Computed properties of Ti5Cu (Cmmm)

This crystal was built from Nb5Ru (Cmmm) by replacing Nb by Ti, then replacing Ru by Cu.

How was it computed?
Structure relaxed by r2SCAN in a DFT program. Relaxed separately: the hybrid HSE06, PBEsol and the machine-learned potential MACE-MPA-0.

Computing times, on virtual CPUs of a shared AMD EPYC server
Method | k-points | One run
r2SCAN | 10×10×13 | 87 s on 1 CPU
PBEsol | 10×10×13 | 67 s on 1 CPU
r2SCAN (second run) | 10×10×13 | 68 s on 1 CPU
HSE06 | 8×8×11 | 48 s on 8 CPUs
MACE-MPA-0 | n/a | under 1 s on 1 CPU
One run is the wall time to compute the 6-atom cell from scratch, at fixed geometry with those k-points, plus any analysis of its bands, orbitals and charges, which differs between methods.

A machine-learned potential finds that this structure, once disturbed, distorts and gains at least 9 meV per atom. HSE06 tends to make a metal's bands too wide and its moments too large, so a GGA is often nearer to measurement. The density of states is a broadened average over interpolated bands, and can be 20% or more from the value at the Fermi level itself.

Where are the atoms?
The crystal is orthorhombic (Cmmm). Its primitive cell in POSCAR format:
Ti5Cu
1.0
2.267 0 7.1704
2.267 0 -7.1704
0 3.0114 0
Ti Cu
5 1
Direct
0 0 0
0.6452 0.3548 0
0.3548 0.6452 0
0.8158 0.1842 0.5
0.1842 0.8158 0.5
0.5 0.5 0.5

What does the calculation predict?
Property | Method and value
Formation energy (eV/atom) | r2SCAN gives 0.033, HSE06 gives 0.069, PBEsol gives 0.022, MACE-MPA-0 gives 0.009
Volume per atom (Å³) | r2SCAN gives 16.32, HSE06 gives 16.39, PBEsol gives 15.77, MACE-MPA-0 gives 16.05
Bulk modulus (GPa) | PBEsol gives 116, MACE-MPA-0 gives 103
Density of states at E_F (states/eV per atom) | r2SCAN gives 1.41, HSE06 gives 0.63, PBEsol gives 1.58
Shear modulus (GPa) | PBEsol gives 36, MACE-MPA-0 gives 32
Debye temperature from elasticity (K) | PBEsol gives 346, MACE-MPA-0 gives 329

It has no band gap in r2SCAN, and the states at the Fermi level are mainly Ti d. It has none in HSE06 either.

What is known of its stability?
At 0 K, r2SCAN finds it unstable, with imaginary vibration at the zone centre (down to 101i cm⁻¹). In r2SCAN it is unstable against its elements.